Relaxed structures: GaAs

Biaxial strain was applied to GaAs in the (001) plane. Positive strain is tensile. The atoms and the rest of the lattice relaxed, so that the only stress is the imposed one.

GaAs (F-43m), -1.5% biaxial strain in the (001) plane, relaxed in r2SCAN:
{"group": "I-4m2", "cell": {"a": 3.947, "c": 5.739}, "sites": [["As", "2d", 0, 0.5, 0.75], ["Ga", "2a", 0, 0, 0]]}

GaAs (F-43m), +1.5% biaxial strain in the (001) plane, relaxed in r2SCAN:
{"group": "I-4m2", "cell": {"a": 4.067, "c": 5.594}, "sites": [["As", "2d", 0, 0.5, 0.75], ["Ga", "2a", 0, 0, 0]]}

GaAs (F-43m), +3% biaxial strain in the (001) plane, relaxed in r2SCAN:
{"group": "I-4m2", "cell": {"a": 4.127, "c": 5.519}, "sites": [["As", "2d", 0, 0.5, 0.75], ["Ga", "2a", 0, 0, 0]]}

GaAs (F-43m), +3% biaxial strain in the (001) plane, other dimensions held, relaxed in r2SCAN:
{"group": "I-4m2", "cell": {"a": 4.127, "c": 5.667}, "sites": [["As", "2d", 0, 0.5, 0.75], ["Ga", "2a", 0, 0, 0]]}
